Relaxed structures: KScTl2I6

In KScTl2I6, one I atom in 18 (site 1 of 2) was replaced by Cl, Br or Te. All runs used one cell of 30 atoms, in which the atoms and the lattice relaxed.

KScTl2I6 (R3), relaxed in r2SCAN:
{"group": "R3", "cell": {"a": 8.519, "c": 21.431}, "sites": [["I", "9b", 0.0254, 0.7395, 0.5878], ["I", "9b", 0.077, 0.3648, 0.0972], ["K", "3a", 0, 0, 0.9998], ["Sc", "3a", 0, 0, 0.5063], ["Tl", "3a", 0, 0, 0.1991], ["Tl", "3a", 0, 0, 0.7108]]}

KScTl2I6 (R3), relaxed in PBEsol:
{"group": "R3", "cell": {"a": 8.358, "c": 21.212}, "sites": [["I", "9b", 0.0126, 0.7313, 0.5891], ["I", "9b", 0.071, 0.3658, 0.0982], ["K", "3a", 0, 0, 0.999], ["Sc", "3a", 0, 0, 0.5073], ["Tl", "3a", 0, 0, 0.1943], ["Tl", "3a", 0, 0, 0.7086]]}

KScTl2I6 (R3), relaxed in r2SCAN+rVV10:
{"group": "R3", "cell": {"a": 8.509, "c": 20.39}, "sites": [["I", "9b", 0.0212, 0.7381, 0.5902], ["I", "9b", 0.0796, 0.3648, 0.0929], ["K", "3a", 0, 0, 0.9964], ["Sc", "3a", 0, 0, 0.5052], ["Tl", "3a", 0, 0, 0.201], ["Tl", "3a", 0, 0, 0.7193]]}

KScTl2I6 (R3), relaxed in HSE06:
{"group": "R3", "cell": {"a": 8.542, "c": 21.847}, "sites": [["I", "9b", 0.0248, 0.7412, 0.5868], ["I", "9b", 0.0768, 0.3666, 0.0994], ["K", "3a", 0, 0, 0.9995], ["Sc", "3a", 0, 0, 0.5067], ["Tl", "3a", 0, 0, 0.1986], ["Tl", "3a", 0, 0, 0.7081]]}

Cl substituting for I (site 1 of 2) in KScTl2I6 (R3), 1 in 18, relaxed in r2SCAN:
30
Lattice="4.1902 -7.3386 -0.0575 4.2404 7.3678 0.0094 -0.1248 0.102 21.3139" pbc="T T T"
I 5.109 -4.645 1.765
I 1.88 -2.18 1.831
I 5.633 -0.616 1.822
Tl 4.235 2.423 2.938
Sc 4.231 -2.51 3.534
I 2.662 -4.335 5.135
I 6.579 -2.968 5.15
I 3.431 -0.26 5.198
Tl 4.27 7.268 6.011
K 4.417 2.214 7.481
I 1.171 2.006 8.561
I 5.132 5.31 8.721
Cl 6.332 0.203 8.776
Tl 4.246 -2.231 9.71
Sc 8.259 0.164 10.284
I 3.139 -4.887 11.816
I 2.281 -0.137 11.936
I 6.846 -1.663 12.048
Tl 4.089 2.607 13.208
K 4.033 -2.299 14.057
I 5.07 0.474 15.823
I 1.75 2.764 15.837
I 5.408 4.509 15.852
Tl 8.301 0.146 17.01
Sc 4.077 2.577 17.578
I 2.646 0.668 19.224
I 6.459 2.279 19.202
I 3.149 4.787 19.213
Tl 4.06 -2.345 20.492
K 4.1 7.44 21.291

Cl substituting for I (site 1 of 2) in KScTl2I6 (R3), 1 in 18, relaxed in PBEsol:
30
Lattice="4.1045 -7.1763 -0.0512 4.1786 7.219 0.0199 -0.0808 0.1061 21.1621" pbc="T T T"
I 5.115 -4.512 1.717
I 1.836 -2.225 1.769
I 5.464 -0.535 1.767
Tl 4.172 2.382 2.997
Sc 4.155 -2.448 3.471
I 2.652 -4.283 5.059
I 6.469 -2.839 5.096
I 3.287 -0.236 5.094
Tl 4.203 7.119 6.076
K 4.345 2.163 7.409
I 1.119 2.025 8.486
Cl 6.224 0.157 8.731
I 5.149 5.21 8.682
Tl 4.191 -2.179 9.786
Sc 8.14 0.177 10.223
I 3.058 -4.773 11.737
I 2.289 -0.078 11.833
I 6.792 -1.641 11.99
Tl 4.056 2.557 13.183
K 3.983 -2.233 13.987
I 5.099 0.495 15.708
I 1.746 2.639 15.717
I 5.288 4.478 15.73
Tl 8.193 0.166 17.001
Sc 4.045 2.533 17.449
I 2.67 0.616 19.066
I 6.404 2.296 19.053
I 3.088 4.695 19.06
Tl 4.031 -2.289 20.381
K 4.084 7.298 21.153

Cl substituting for I (site 1 of 2) in KScTl2I6 (R3), 1 in 18, relaxed in HSE06:
30
Lattice="4.2052 -7.3647 -0.0542 4.2527 7.3923 0.0109 -0.1105 0.0975 21.7611" pbc="T T T"
I 5.144 -4.626 1.793
I 5.616 -0.619 1.844
I 1.909 -2.211 1.862
Tl 4.252 2.437 3.013
Sc 4.249 -2.514 3.569
I 2.712 -4.359 5.173
I 6.594 -2.939 5.185
I 3.429 -0.274 5.231
Tl 0.067 -0.094 6.207
K 4.445 2.223 7.604
I 1.183 1.994 8.781
I 5.134 5.339 8.935
Cl 6.35 0.234 9.041
Tl 4.239 -2.275 9.997
Sc 8.284 0.16 10.514
I 3.171 -4.934 12.071
I 2.282 -0.141 12.157
I 6.894 -1.687 12.272
Tl 4.105 2.597 13.557
K 4.056 -2.302 14.375
I 5.084 0.487 16.189
I 1.786 2.775 16.203
I 5.426 4.497 16.213
Tl 8.338 0.139 17.381
Sc 4.101 2.582 17.948
I 2.67 0.667 19.579
I 6.483 2.279 19.563
I 3.178 4.787 19.577
Tl 4.09 -2.361 20.952
K 4.129 7.463 21.75

Br substituting for I (site 1 of 2) in KScTl2I6 (R3), 1 in 18, relaxed in r2SCAN:
30
Lattice="4.2201 -7.341 -0.0406 4.2657 7.3674 0.0108 -0.0773 0.0783 21.3353" pbc="T T T"
I 5.187 -4.609 1.733
I 1.912 -2.222 1.764
I 5.625 -0.581 1.768
Tl 4.258 2.439 2.916
Sc 4.25 -2.487 3.49
I 2.714 -4.338 5.097
I 6.605 -2.899 5.122
I 3.402 -0.247 5.134
Tl 4.273 7.3 6.099
K 4.362 2.319 7.328
I 1.228 1.987 8.652
Br 6.31 0.197 8.756
I 5.212 5.291 8.777
Tl 4.269 -2.285 9.816
Sc 8.382 0.122 10.387
I 3.221 -4.961 11.938
I 2.314 -0.192 12.032
I 6.933 -1.719 12.102
Tl 4.17 2.567 13.246
K 4.123 -2.342 14.131
I 5.159 0.44 15.869
I 1.834 2.733 15.873
I 5.492 4.473 15.885
Tl 8.405 0.118 17.049
Sc 4.16 2.546 17.618
I 6.538 2.234 19.245
I 3.246 4.764 19.246
I 2.701 0.648 19.254
Tl 4.149 -2.37 20.459
K 4.179 7.424 21.332

Br substituting for I (site 1 of 2) in KScTl2I6 (R3), 1 in 18, relaxed in PBEsol:
30
Lattice="4.1381 -7.183 -0.0364 4.1923 7.2141 0.0175 -0.0491 0.0805 21.192" pbc="T T T"
I 5.183 -4.479 1.689
I 1.864 -2.265 1.709
I 5.45 -0.501 1.718
Tl 4.184 2.396 2.984
Sc 4.171 -2.427 3.433
I 2.701 -4.291 5.023
I 3.26 -0.233 5.043
I 6.495 -2.773 5.061
Tl 4.197 7.149 6.148
K 4.285 2.265 7.269
I 1.162 2.006 8.58
Br 6.186 0.131 8.706
I 5.211 5.196 8.723
Tl 4.205 -2.235 9.88
Sc 8.245 0.125 10.32
I 3.125 -4.854 11.852
I 2.311 -0.134 11.931
I 6.864 -1.717 12.028
Tl 4.119 2.511 13.227
K 4.063 -2.288 14.057
I 5.168 0.454 15.756
I 1.813 2.602 15.756
I 5.354 4.438 15.767
Tl 4.084 -7.089 17.026
Sc 4.11 2.495 17.491
I 2.708 0.589 19.101
I 6.466 2.244 19.097
I 3.161 4.665 19.098
Tl 4.103 -2.317 20.364
K 4.134 7.276 21.203

Br substituting for I (site 1 of 2) in KScTl2I6 (R3), 1 in 18, relaxed in r2SCAN+rVV10:
30
Lattice="4.2349 -7.3484 -0.0464 4.2399 7.3515 0.0008 -0.1212 0.0763 20.243" pbc="T T T"
K 4.236 7.326 0.044
I 5.193 -4.616 1.631
I 1.92 -2.226 1.674
I 5.62 -0.59 1.664
Tl 4.252 2.42 2.734
Sc 4.263 -2.499 3.376
I 2.699 -4.324 4.955
I 6.624 -2.937 4.959
I 3.461 -0.264 5.011
Tl 0.022 -0.058 5.521
K 4.347 2.308 7.107
Br 6.324 0.103 8.148
I 1.189 1.994 8.146
I 5.207 5.315 8.236
Tl 4.261 -2.292 9.175
Sc 8.348 0.097 9.826
I 3.179 -4.961 11.335
I 6.87 -1.71 11.522
I 2.263 -0.209 11.489
Tl 4.098 2.584 12.394
K 4.081 -2.364 13.434
I 5.122 0.456 14.979
I 1.773 2.692 15.007
I 5.408 4.477 15.027
Tl 8.334 0.087 16.129
Sc 4.1 2.527 16.729
I 2.645 0.64 18.35
I 6.459 2.191 18.35
I 3.199 4.728 18.358
Tl 4.099 -2.384 19.279

Br substituting for I (site 1 of 2) in KScTl2I6 (R3), 1 in 18, relaxed in HSE06:
30
Lattice="4.2315 -7.3666 -0.0355 4.2698 7.3888 0.0094 -0.0667 0.0676 21.7937" pbc="T T T"
I 5.201 -4.597 1.774
I 1.932 -2.242 1.809
I 5.611 -0.59 1.808
Tl 4.263 2.448 2.99
Sc 4.26 -2.492 3.539
I 2.749 -4.361 5.142
I 6.614 -2.88 5.163
I 3.393 -0.263 5.178
Tl 4.292 7.327 6.315
K 4.38 2.324 7.463
I 1.241 1.972 8.878
Br 6.326 0.209 9.005
I 5.211 5.316 8.991
Tl 4.272 -2.319 10.083
Sc 8.4 0.111 10.618
I 3.24 -5.008 12.181
I 6.972 -1.746 12.324
I 2.317 -0.197 12.253
Tl 4.18 2.556 13.604
K 4.14 -2.356 14.449
I 5.162 0.445 16.239
I 1.86 2.737 16.245
I 5.502 4.456 16.253
Tl 8.428 0.101 17.43
Sc 4.175 2.543 17.994
I 2.723 0.639 19.616
I 6.554 2.231 19.609
I 3.26 4.756 19.615
Tl 4.168 -2.39 20.949
K 4.194 7.438 21.796

Te substituting for I (site 1 of 2) in KScTl2I6 (R3), 1 in 18, spin-polarized, relaxed in r2SCAN:
30
Lattice="4.2954 -7.2361 -0.0478 4.2529 7.2117 0.1075 0.1608 0.242 21.6845" pbc="T T T"
I 5.166 -4.608 1.804
I 1.914 -2.153 1.803
I 5.654 -0.596 1.842
Tl 4.195 2.347 2.988
Sc 4.221 -2.473 3.553
I 6.579 -2.922 5.183
I 3.419 -0.265 5.228
I 6.908 2.858 5.216
Tl 8.455 -0.166 6.21
K 4.225 2.404 7.471
I 5.294 -5.147 8.627
Te 6.451 0.175 8.935
I 5.564 5.202 9.096
Tl 4.48 -2.062 10.047
Sc 0.145 0.13 10.658
I 3.638 -4.77 12.213
I 2.678 0 12.166
I 7.272 -1.684 12.43
Tl 4.572 2.633 13.607
K 4.414 -2.172 14.406
I 2.14 2.831 16.147
I 5.443 0.515 16.259
I 5.783 4.564 16.288
Tl 4.431 -6.951 17.344
Sc 4.402 2.627 17.976
I 2.904 0.727 19.567
I 3.417 4.813 19.596
I 6.745 2.317 19.661
Tl 4.408 -2.199 20.882
K 8.658 0.169 21.691

Te substituting for I (site 1 of 2) in KScTl2I6 (R3), 1 in 18, spin-polarized, relaxed in PBEsol:
30
Lattice="4.2011 -7.057 -0.0553 4.175 7.0424 0.1178 0.1662 0.265 21.5098" pbc="T T T"
I 5.093 -4.521 1.817
I 1.846 -2.147 1.804
I 5.512 -0.552 1.851
Tl 4.101 2.288 3.067
Sc 4.122 -2.426 3.543
I 6.444 -2.846 5.165
I 3.311 -0.256 5.198
I 6.761 2.746 5.193
Tl 8.286 -0.169 6.184
K 4.138 2.341 7.512
I 5.069 -4.934 8.483
Te 6.323 0.056 8.827
I 1.399 -1.89 8.872
Tl 4.431 -2.007 10.031
Sc 0.15 0.155 10.528
I 2.677 0.099 11.994
I 3.544 -4.596 12.058
I 7.165 -1.622 12.334
Tl 4.505 2.61 13.53
K 4.321 -2.066 14.292
I 2.104 2.693 15.955
I 5.45 0.567 16.098
I 5.6 4.564 16.122
Tl 4.354 -6.728 17.295
Sc 4.323 2.598 17.798
I 2.91 0.677 19.375
I 3.255 4.724 19.381
I 6.635 2.379 19.474
Tl 4.324 -2.126 20.82
K 8.48 0.186 21.488

Te substituting for I (site 1 of 2) in KScTl2I6 (R3), 1 in 18, spin-polarized, relaxed in r2SCAN+rVV10:
30
Lattice="4.2489 -7.1473 -0.0444 4.2789 7.1658 0.1199 0.2072 0.2629 20.8784" pbc="T T T"
I 5.115 -4.573 1.767
I 1.89 -2.072 1.762
I 5.639 -0.575 1.778
Tl 4.197 2.369 2.841
Sc 4.194 -2.425 3.486
I 6.555 -2.892 5.076
I 3.458 -0.2 5.143
I 6.853 2.897 5.12
Tl 4.225 7.023 5.819
K 4.219 2.399 7.36
I 5.215 -5.081 8.212
Te 6.486 0.133 8.53
I 1.384 -1.996 8.607
Tl 4.522 -2.038 9.628
Sc 0.178 0.117 10.246
I 2.722 0.037 11.719
I 3.671 -4.695 11.801
I 7.285 -1.604 12.059
Tl 4.651 2.637 12.999
K 4.408 -2.097 13.89
I 2.191 2.818 15.492
I 5.501 0.542 15.656
I 5.806 4.592 15.663
Tl 4.427 -6.809 16.687
Sc 4.427 2.652 17.327
I 2.924 0.782 18.921
I 3.441 4.833 18.92
I 6.735 2.362 19.034
Tl 4.416 -2.143 20.047
K 8.66 0.236 20.914

Te substituting for I (site 1 of 2) in KScTl2I6 (R3), 1 in 18, spin-polarized, relaxed in HSE06:
30
Lattice="4.3247 -7.2961 -0.0499 4.2454 7.2499 0.1059 0.1487 0.2401 22.048" pbc="T T T"
I 5.208 -4.612 1.813
I 1.946 -2.224 1.813
I 5.638 -0.621 1.863
Tl 4.2 2.333 3.052
Sc 4.239 -2.509 3.577
I 2.706 -4.407 5.131
I 6.594 -2.938 5.208
I 3.405 -0.317 5.243
Tl 8.453 -0.196 6.417
K 4.228 2.419 7.545
I 5.309 -5.202 8.812
Te 6.478 0.248 9.129
I 5.512 5.263 9.274
Tl 4.475 -2.078 10.236
Sc 0.145 0.146 10.858
I 3.652 -4.823 12.401
I 2.659 -0.003 12.351
I 7.278 -1.717 12.577
Tl 4.548 2.648 13.898
K 4.437 -2.211 14.67
I 5.43 0.529 16.541
I 2.147 2.84 16.458
I 5.776 4.553 16.582
Tl 4.452 -7.033 17.641
Sc 4.407 2.626 18.279
I 2.911 0.724 19.855
I 6.754 2.299 19.938
I 3.436 4.81 19.899
Tl 4.417 -2.229 21.251
K 8.678 0.139 22.079
